Relaxed structures: PbTiO3

The amount of Bi in PbTiO3 was varied, by putting it in place of one Ti atom in cells of 40 and 20 atoms. In each cell the atoms and the lattice relaxed.

Bi substituting for Ti in PbTiO3 (P4mm), 12.5% Bi, spin-polarized, relaxed in PBEsol (VASP):
{"group": "I4mm", "cell": {"a": 10.955, "c": 8.941}, "sites": [["Bi", "2a", 0, 0, 0.2962], ["O", "2a", 0, 0, 0.5315], ["O", "2a", 0, 0, 0.9934], ["O", "4b", 0, 0.5, 0.4916], ["O", "8c", 0.1253, 0.1253, 0.7547], ["O", "8c", 0.1341, 0.1341, 0.2228], ["O", "8c", 0.2426, 0.2426, 0.4902], ["O", "16e", 0.1236, 0.375, 0.7457], ["Pb", "8d", 0, 0.249, 0.5758], ["Pb", "8d", 0, 0.2578, 0.062], ["Ti", "2a", 0, 0, 0.7975], ["Ti", "4b", 0, 0.5, 0.2951], ["Ti", "8c", 0.2481, 0.2481, 0.7952]]}

Bi substituting for Ti in PbTiO3 (P4mm), 25% Bi, spin-polarized, relaxed in PBEsol (VASP):
{"group": "I4mm", "cell": {"a": 7.784, "c": 9.347}, "sites": [["Bi", "2a", 0, 0, 0.5529], ["O", "2a", 0, 0, 0.2334], ["O", "2a", 0, 0, 0.7765], ["O", "4b", 0, 0.5, 0.2331], ["O", "8d", 0, 0.2502, 0.9966], ["O", "8d", 0, 0.2652, 0.4793], ["Pb", "8c", 0.2425, 0.2425, 0.8264], ["Ti", "2a", 0, 0, 0.0477], ["Ti", "4b", 0, 0.5, 0.0472]]}
